Monoclinic Ba2LuBiO6 from first principles

This crystal was built from Ba2LuBiO6 (R-3) by relaxing it anew from a structure of space group C2/m.

How was it computed?
VASP relaxed the cell in HSE06, with PBE PAW potentials (O, Ba_sv_GW, Lu, Bi_d), a 520 eV cutoff, Gaussian smearing of 0.02 eV, 25% exact exchange screened at 0.2 1/Å, and energies, forces and stresses corrected to twice the k-points along each axis by r2SCAN's change. A copy was also relaxed with r2SCAN (VASP) and the machine-learned potential MACE-MPA-0.

Computing times, on virtual CPUs of a shared Intel Xeon server
Method | k-points | One run
HSE06 (VASP) | 3×3×3 | 7.8 min on 16 CPUs
r2SCAN (VASP) | 5×5×5 | 4 min on 4 CPUs
SCAN (VASP) | 5×5×5 | 3.2 min on 6 CPUs
sX-LDA (VASP) | 3×3×3 | 10 min on 16 CPUs
MACE-MPA-0 | n/a | under 1 s on 1 CPU
One run is the wall time to compute the 10-atom cell from scratch, at fixed geometry with those k-points, plus any analysis of its bands, orbitals and charges, which differs between methods. Semilocal runs correct the energies, forces and stresses of HSE06 (VASP) and sX-LDA (VASP) for a coarse k-mesh, and a single run's time leaves them out.

Spin-orbit coupling is left out of the properties listed below, though the crystal holds Bi. The HSE06 k-mesh is coarse, which can put its gap about 0.05 eV off.

Where are the atoms?
The crystal is monoclinic (C2/m). Its primitive cell in POSCAR format:
Ba2LuBiO6
1.0
5.2125 -3.0102 -0.0024
5.2125 3.0102 -0.0024
-3.5 0 4.9317
O Ba Lu Bi
6 2 1 1
Direct
0.2568 0.2568 0.2077
0.7432 0.7432 0.7923
0.7699 0.2817 0.283
0.2301 0.7183 0.717
0.7183 0.2301 0.717
0.2817 0.7699 0.283
0.2496 0.2496 0.7472
0.7504 0.7504 0.2528
0 0 0
0.5 0.5 0.5

What does the calculation predict?
Method | Band gap (eV) | Formation energy (eV/atom) | Volume per atom (Å³) | Harmonic-mean electron mass (m_e)
HSE06 | 3.52 | −2.513 | 15.47 | n/a
r2SCAN | 2.23 | −2.713 | 15.57 | 0.369
MACE-MPA-0 | n/a | −2.612 | 15.93 | n/a

In HSE06 the gap is indirect; the conduction edge is mainly O p and Bi s.

What is known of its stability?
At 0 K, PBEsol in the program VASP finds no imaginary vibration at the zone centre, though MACE-MPA-0 finds it unstable against strain.